Monoclinic In4Sb3I3 from first principles

In4Sb3I3 was derived from In4As3Br3 (P-1; itself made from In2Se3 by substitution) by replacing Br by I, then replacing As by Sb.

How was it computed?
The DFT code relaxed the cell in PBEsol, with the DFT code's soft PAW datasets, plane waves to 420 eV, Gaussian smearing of 0.1 eV. A copy was also relaxed with the machine-learned potential SevenNet-0.

Computing times, on virtual CPUs of a shared Intel Xeon (Granite Rapids) server
Method | k-points | One run
PBEsol | 8×5×4 | 3.5 min on 2 CPUs
r2SCAN+D3(BJ)-ATM | 8×5×4 | 2.9 min on 4 CPUs
SevenNet-0 | n/a | under 1 s on 1 CPU
One run is the wall time to compute the 10-atom cell from scratch, at fixed geometry with those k-points, plus any analysis of its bands, orbitals and charges, which differs between methods.

A machine-learned potential finds that this structure, once disturbed, distorts and gains at least 16 meV per atom. The density of states is a broadened average over interpolated bands, and can be 20% or more from the value at the Fermi level itself. The formation energy's elemental references include the I2 molecule.

Where are the atoms?
data_In4Sb3I3
_symmetry_space_group_name_H-M 'P2/m'
_symmetry_Int_Tables_number 10
_cell_length_a 7.295
_cell_length_b 4.625
_cell_length_c 9.817
_cell_angle_alpha 90
_cell_angle_beta 90.31
_cell_angle_gamma 90
loop_
_atom_site_label
_atom_site_fract_x
_atom_site_fract_y
_atom_site_fract_z
Sb1 0.3849 0 0.381
Sb2 0.5 0.5 0
I1 0 0 0
I2 0.1319 0.5 0.6697
In1 0.6503 0 0.1647
In2 0.2462 0.5 0.2383

What does the calculation predict?
Method | Formation energy (eV/atom) | Volume per atom (Å³) | Density of states at E_F (states/eV per atom)
PBEsol | −0.223 | 33.12 | 0.33
SevenNet-0 | −0.272 | 36.36 | n/a

It has no band gap in PBEsol.

What is known of its stability?
At 0 K, SevenNet-0 finds it unstable, with imaginary vibration at the zone centre (down to 25i cm⁻¹).